Relaxed structures: In7As2Sb5

In In7As2Sb5, every In atom was replaced by Al or Ga. Each began in the structure of In7As2Sb5, and the atoms and the lattice relaxed within its symmetry.

In7As2Sb5 (R3m), relaxed in r2SCAN:
{"group": "R3m", "cell": {"a": 4.55, "c": 77.96}, "sites": [["As", "3a", 0, 0, 0.3219], ["As", "3a", 0, 0, 0.464], ["In", "3a", 0, 0, 0.1406], ["In", "3a", 0, 0, 0.2879], ["In", "3a", 0, 0, 0.43], ["In", "3a", 0, 0, 0.5722], ["In", "3a", 0, 0, 0.7143], ["In", "3a", 0, 0, 0.8565], ["In", "3a", 0, 0, 0.9985], ["Sb", "3a", 0, 0, 0.035], ["Sb", "3a", 0, 0, 0.1771], ["Sb", "3a", 0, 0, 0.6085], ["Sb", "3a", 0, 0, 0.7506], ["Sb", "3a", 0, 0, 0.8928]]}

Al7As2Sb5 (R3m), relaxed in r2SCAN:
{"group": "R3m", "cell": {"a": 4.269, "c": 73.266}, "sites": [["Al", "3a", 0, 0, 0.0016], ["Al", "3a", 0, 0, 0.1436], ["Al", "3a", 0, 0, 0.2857], ["Al", "3a", 0, 0, 0.4277], ["Al", "3a", 0, 0, 0.5697], ["Al", "3a", 0, 0, 0.7118], ["Al", "3a", 0, 0, 0.8596], ["As", "3a", 0, 0, 0.536], ["As", "3a", 0, 0, 0.6781], ["Sb", "3a", 0, 0, 0.1072], ["Sb", "3a", 0, 0, 0.2493], ["Sb", "3a", 0, 0, 0.3913], ["Sb", "3a", 0, 0, 0.8231], ["Sb", "3a", 0, 0, 0.9652]]}

Al7As2Sb5 (R3m), relaxed in PBEsol:
{"group": "R3m", "cell": {"a": 4.258, "c": 73.056}, "sites": [["Al", "3a", 0, 0, 0.1404], ["Al", "3a", 0, 0, 0.2882], ["Al", "3a", 0, 0, 0.4303], ["Al", "3a", 0, 0, 0.5723], ["Al", "3a", 0, 0, 0.7143], ["Al", "3a", 0, 0, 0.8564], ["Al", "3a", 0, 0, 0.9984], ["As", "3a", 0, 0, 0.322], ["As", "3a", 0, 0, 0.464], ["Sb", "3a", 0, 0, 0.0348], ["Sb", "3a", 0, 0, 0.1768], ["Sb", "3a", 0, 0, 0.6086], ["Sb", "3a", 0, 0, 0.7507], ["Sb", "3a", 0, 0, 0.8928]]}

Ga7As2Sb5 (R3m), relaxed in r2SCAN:
{"group": "R3m", "cell": {"a": 4.25, "c": 72.773}, "sites": [["As", "3a", 0, 0, 0.3217], ["As", "3a", 0, 0, 0.4638], ["Ga", "3a", 0, 0, 0.1406], ["Ga", "3a", 0, 0, 0.2879], ["Ga", "3a", 0, 0, 0.43], ["Ga", "3a", 0, 0, 0.5722], ["Ga", "3a", 0, 0, 0.7144], ["Ga", "3a", 0, 0, 0.8565], ["Ga", "3a", 0, 0, 0.9985], ["Sb", "3a", 0, 0, 0.035], ["Sb", "3a", 0, 0, 0.1772], ["Sb", "3a", 0, 0, 0.6086], ["Sb", "3a", 0, 0, 0.7507], ["Sb", "3a", 0, 0, 0.8929]]}

Ga7As2Sb5 (R3m), relaxed in PBEsol:
{"group": "R3m", "cell": {"a": 4.238, "c": 72.545}, "sites": [["As", "3a", 0, 0, 0.536], ["As", "3a", 0, 0, 0.6781], ["Ga", "3a", 0, 0, 0.0016], ["Ga", "3a", 0, 0, 0.1436], ["Ga", "3a", 0, 0, 0.2856], ["Ga", "3a", 0, 0, 0.4277], ["Ga", "3a", 0, 0, 0.5699], ["Ga", "3a", 0, 0, 0.7119], ["Ga", "3a", 0, 0, 0.8596], ["Sb", "3a", 0, 0, 0.1072], ["Sb", "3a", 0, 0, 0.2493], ["Sb", "3a", 0, 0, 0.3914], ["Sb", "3a", 0, 0, 0.823], ["Sb", "3a", 0, 0, 0.965]]}

Ga7As2Sb5 (R3m), held on the lattice of In7As2Sb5, relaxed in r2SCAN:
{"group": "R3m", "cell": {"a": 4.55, "c": 77.958}, "sites": [["As", "3a", 0, 0, 0.5366], ["As", "3a", 0, 0, 0.6787], ["Ga", "3a", 0, 0, 0.0015], ["Ga", "3a", 0, 0, 0.1435], ["Ga", "3a", 0, 0, 0.2856], ["Ga", "3a", 0, 0, 0.4277], ["Ga", "3a", 0, 0, 0.57], ["Ga", "3a", 0, 0, 0.712], ["Ga", "3a", 0, 0, 0.8594], ["Sb", "3a", 0, 0, 0.1069], ["Sb", "3a", 0, 0, 0.2492], ["Sb", "3a", 0, 0, 0.3913], ["Sb", "3a", 0, 0, 0.8226], ["Sb", "3a", 0, 0, 0.9647]]}

Ga7As2Sb5 (R3m), held on the lattice of In7As2Sb5, relaxed in PBEsol:
{"group": "R3m", "cell": {"a": 4.526, "c": 77.568}, "sites": [["As", "3a", 0, 0, 0.5365], ["As", "3a", 0, 0, 0.6786], ["Ga", "3a", 0, 0, 0.0015], ["Ga", "3a", 0, 0, 0.1435], ["Ga", "3a", 0, 0, 0.2856], ["Ga", "3a", 0, 0, 0.4277], ["Ga", "3a", 0, 0, 0.57], ["Ga", "3a", 0, 0, 0.712], ["Ga", "3a", 0, 0, 0.8595], ["Sb", "3a", 0, 0, 0.107], ["Sb", "3a", 0, 0, 0.2492], ["Sb", "3a", 0, 0, 0.3913], ["Sb", "3a", 0, 0, 0.8226], ["Sb", "3a", 0, 0, 0.9648]]}
